Relaxed structures: Ca2ScPt4Si3

One point defect at a time was put into Ca2ScPt4Si3: Ca vacancy; O interstitial. The perfect cell has 30 atoms. Its lattice was held, and the atoms relaxed.

A neutral Ca vacancy in Ca2ScPt4Si3 (C222), 30-atom cell, relaxed in PBEsol:
29
Lattice="4.1526 -4.1526 0 -4.1111 -8.2636 0 0 0 -10.5147" pbc="T T T"
Sc -0.017 -12.309 -10.402
Sc 0.086 -8.385 -10.402
Pt -2.042 -8.271 -8.956
Pt -1.959 -4.162 -8.927
Pt 1.986 -4.115 -8.927
Ca 0.053 -6.21 -7.774
Ca -0.025 -2.068 -7.774
Si -2.042 -8.271 -6.612
Si -2.07 -4.169 -6.584
Si 2.098 -4.108 -6.584
Pt -2.03 -10.324 -5.251
Pt -4.106 -8.264 -5.294
Pt 0.023 -8.277 -5.294
Pt -2.053 -6.217 -5.251
Pt 2.09 -6.215 -5.261
Pt 0.014 -4.139 -5.262
Si 0.035 -10.347 -3.95
Si 0.016 -6.224 -3.938
Si 0.012 -2.053 -3.938
Ca -2.055 -4.159 -2.763
Ca 2.082 -4.118 -2.763
Ca -2.042 -8.271 -2.7
Pt 0.035 -10.347 -1.586
Pt 0.061 -6.291 -1.571
Pt -0.033 -1.986 -1.571
Sc 0.014 -4.139 -0.086
Si -1.976 -6.244 -0.008
Si 2.09 -6.215 -0.006
Si 2.004 -2.033 -0.008

A neutral O interstitial in Ca2ScPt4Si3 (C222), 30-atom cell, relaxed in PBEsol:
31
Lattice="4.1526 -4.1526 0 -4.1111 -8.2636 0 0 0 -10.5147" pbc="T T T"
Sc -3.867 -8.279 -10.46
Si 2.029 -6.148 -10.472
Sc -0.036 -4.059 -10.447
Sc -0.445 -8.208 -10.265
O -2.254 -7.209 -9.767
Pt 1.951 -8.204 -8.978
Pt 2.162 -4.081 -9.02
Pt -1.851 -9.645 -8.399
Ca 0.611 -10.674 -7.801
Ca 0.076 -6.165 -7.695
Ca -0.266 -2.108 -7.671
Si -2.058 -4.146 -6.614
Si 2.069 -4.132 -6.646
Si -1.812 -8.438 -6.358
Pt -4.058 -8.271 -5.268
Pt -2.036 -6.257 -5.272
Pt -0.055 -4.222 -5.274
Pt 2.146 -6.115 -5.222
Pt 1.993 -2.241 -5.247
Pt 0.227 -8.16 -5.134
Si -0.008 -10.305 -4.002
Si 0.011 -2.118 -3.92
Si 0.026 -6.149 -3.836
Ca -2.077 -8.249 -2.86
Ca 2.068 -8.191 -2.714
Ca 2.111 -4.162 -2.727
Pt -0.01 -10.253 -1.607
Pt -0.014 -2.055 -1.556
Pt -0.05 -6.155 -1.46
Si -2.197 -5.802 -0.246
Si 2.118 -2.239 -0.231
